Crystal record: RhCu2Al (I4/mmm)

This crystal was modelled from NiCu2Al (I4/mmm) by replacing Ni by Rh.

How was it computed?
Structure relaxed by r2SCAN in our DFT code. Relaxed separately: the hybrid HSE06 (our DFT code).

Computing times, on virtual CPUs of a shared AMD EPYC server
Method | k-points | One run
r2SCAN (our DFT code) | 11×11×11 | 40 s on 1 CPU
r2SCAN+rVV10 (our DFT code) | 11×11×11 | 62 s on 1 CPU
HSE06 (our DFT code) | 9×9×9 | 39 s on 4 CPUs
One run is the wall time to compute the 4-atom cell from scratch, at fixed geometry with those k-points, plus any analysis of its bands, orbitals and charges, which differs between methods.

The plasma energy is the unscreened one, from the bands' slopes on the Fermi surface, which was sampled on a fine grid of its own, and not on the k-mesh. It is not the plasmon's energy, which is shifted by transitions between bands. Among metals that have been measured, Drude fits to optical data mostly come within 10% of such values for simple and noble metals. They are up to about 40% lower for transition metals and their compounds, and lower still for strongly correlated ones. The mean over directions is a root mean square. The product ρλ of resistivity and mean free path follows from the Fermi surface alone, which was sampled on a fine grid of its own, and not on the k-mesh. It assumes one mean free path λ for all electrons, and gives neither ρ nor λ by itself. The smaller it is, the less resistivity a thin film's or wire's surfaces add. As a guide to real films it is rough: among metals that have been measured, fits to resistivity against thickness match it for some, and are larger for most, at times tenfold. The mean over directions is a harmonic one. HSE06 tends to make a metal's bands too wide and its moments too large, so a GGA is often nearer to measurement.

Where are the atoms?
data_RhCu2Al
_symmetry_space_group_name_H-M 'I4/mmm'
_symmetry_Int_Tables_number 139
_cell_length_a 3.58
_cell_length_b 3.58
_cell_length_c 7.885
_cell_angle_alpha 90
_cell_angle_beta 90
_cell_angle_gamma 90
loop_
_atom_site_label
_atom_site_fract_x
_atom_site_fract_y
_atom_site_fract_z
Al1 0 0 0.5
Rh1 0 0 0
Cu1 0 0.5 0.25

What is known of its stability?
At 0 K, PBEsol in our DFT code finds an imaginary vibration in a supercell of 256 atoms, which may only come from too few k-points, though PBEsol in the program VASP finds no imaginary vibration at the zone centre.

What does the calculation predict?
Property | r2SCAN | HSE06
Formation energy (eV/atom) | −0.352 | −0.416
Volume per atom (Å³) | 12.63 | 12.84
Drude plasma energy (mean over directions), in eV | 6.38 | n/a
Resistivity times mean free path, ρλ (mean over directions), in 10⁻¹⁶ Ω m² | 8.24 | n/a

It has no band gap in r2SCAN. It has none in HSE06 either.